Relaxed structures: CaHfN2O8

In CaHfN2O8, every Hf atom was replaced by Ti or Zr. Each began in the structure of CaHfN2O8, and the atoms and the lattice relaxed within its symmetry.

CaHfN2O8 (P-3), relaxed in r2SCAN (VASP):
{"group": "P-3", "cell": {"a": 4.59, "c": 7.103}, "sites": [["Ca", "1a", 0, 0, 0], ["Hf", "1b", 0, 0, 0.5], ["N", "2d", "1/3", "2/3", 0.2451], ["O", "2d", "1/3", "2/3", 0.061], ["O", "6g", 0.0615, 0.3688, 0.3124]]}

CaTiN2O8 (P-3), relaxed in PBEsol (VASP):
{"group": "P-3", "cell": {"a": 4.521, "c": 6.865}, "sites": [["Ca", "1a", 0, 0, 0], ["N", "2d", "1/3", "2/3", 0.2553], ["O", "2d", "1/3", "2/3", 0.0645], ["O", "6g", 0.0591, 0.3605, 0.3218], ["Ti", "1b", 0, 0, 0.5]]}

CaZrN2O8 (P-3), unstable to distortion according to a learned potential, relaxed in PBEsol (VASP):
{"group": "P-3", "cell": {"a": 4.628, "c": 7.054}, "sites": [["Ca", "1a", 0, 0, 0], ["N", "2d", "1/3", "2/3", 0.2388], ["O", "2d", "1/3", "2/3", 0.0544], ["O", "6g", 0.0675, 0.3687, 0.3076], ["Zr", "1b", 0, 0, 0.5]]}
